Computed properties of VNb3S4Se4 (P3m1)

This crystal was built from TaW3S4Se4 (P3m1; itself made from WS2 by substitution) by replacing W by Nb, then replacing Ta by V.

VASP relaxed the cell in PBE+D3(BJ), with PBE PAW potentials (S, V_sv, Se, Nb_sv), a 500 eV cutoff, Gaussian smearing of 0.1 eV.

Computing times, on virtual CPUs of a shared server
Method | k-points | One run
PBE+D3(BJ) (VASP) | 11×11×1 | 3.6 min on 8 CPUs
One run is the wall time to compute the 12-atom cell from scratch, at fixed geometry with those k-points, plus any analysis of its bands, orbitals and charges, which differs between methods.

The density of states is a broadened average over interpolated bands, and can be 20% or more from the value at the Fermi level itself. The formation energy's elemental references include the S8 molecule. The spins were started parallel, and another order may lie lower.

The crystal is trigonal (P3m1). Its primitive cell in fractional coordinates:
a, b, c = 3.332, 3.332, 24.245 Å; α, β, γ = 90°, 90°, 120°
S 0.6667 0.3333 0.0592
S 0.6667 0.3333 0.5632
S 0.3333 0.6667 0.9449
S 0.6667 0.3333 0.6912
Se 0.3333 0.6667 0.3036
Se 0.3333 0.6667 0.4452
Se 0.6667 0.3333 0.1828
Se 0.3333 0.6667 0.8104
V 0.3333 0.6667 0.1156
Nb 0.6667 0.3333 0.3744
Nb 0.3333 0.6667 0.6273
Nb 0.6667 0.3333 0.8822

Method | Formation energy (eV/atom) | Spin moment per atom (μB) | Volume per atom (Å³) | Density of states within 0.4 eV of E_F (states/eV per atom)
PBE+D3(BJ) | −0.951 | 0.08 | 19.43 | 0.65

It has no band gap in PBE+D3(BJ). r2SCAN in the program GPAW has no result, as it didn't converge within the allowed steps.